Computed properties of Pb2LaTaO6 (C2/m)

Pb2LaTaO6 was modelled from Ba2LaTaO6 (C2/m) by replacing Ba by Pb.

We optimised the atoms and lattice with plane-wave PBEsol in VASP, keeping the symmetry. We then ran the hybrid HSE06@PBE (GPAW) on the result. For comparison we relaxed it with the machine-learned potential SevenNet-l3i5+D3(BJ).

Computing times, on virtual CPUs of a shared server
Method | k-points | One run
PBEsol (VASP) | 6×6×5 | not given
TPSS (VASP) | 6×6×5 | not given
HSE06@PBE (GPAW) | 3×3×3 | 5.2 min on 4 CPUs
SevenNet-l3i5+D3(BJ) | n/a | under 1 s on 1 CPU
One run is the wall time to compute the 10-atom cell from scratch, at fixed geometry with those k-points, plus any analysis of its bands, orbitals and charges, which differs between methods.

A machine-learned potential finds that this structure, once disturbed, distorts and gains at least 16 meV per atom. Spin-orbit coupling is left out of the properties listed below, though the crystal holds Pb.

data_Pb2LaTaO6
_symmetry_space_group_name_H-M 'C2/m'
_symmetry_Int_Tables_number 12
_cell_length_a 10.036
_cell_length_b 5.892
_cell_length_c 6.188
_cell_angle_alpha 90
_cell_angle_beta 123.49
_cell_angle_gamma 90
loop_
_atom_site_label
_atom_site_fract_x
_atom_site_fract_y
_atom_site_fract_z
O1 0.0658 0.2609 0.3436
O2 0.2795 0 0.1884
Pb1 0.2403 0 0.7009
La1 0 0 0
Ta1 0 0.5 0.5

La has 6 O at 2.37 to 2.40 Å; Ta has 6 O at 1.98 to 2.02 Å; Pb has 4 O at 2.46 to 2.54 Å.

At 0 K, SevenNet-l3i5+D3(BJ) finds a vibration that is very soft or unstable.

Property | Method and value
Band gap (eV) | PBEsol gives 1.81, HSE06@PBE gives 2.89
Formation energy (eV/atom) | PBEsol gives −2.384, SevenNet-l3i5+D3(BJ) gives −2.367
Volume per atom (Å³) | PBEsol gives 15.26, SevenNet-l3i5+D3(BJ) gives 15.49
Bulk modulus (GPa) | SevenNet-l3i5+D3(BJ) gives 108
Harmonic-mean electron mass (m_e) | PBEsol gives 0.356
Harmonic-mean hole mass (m_e) | PBEsol gives 0.82

In PBEsol the gap is indirect; the valence edge is mainly O p; the conduction edge is mainly Pb p.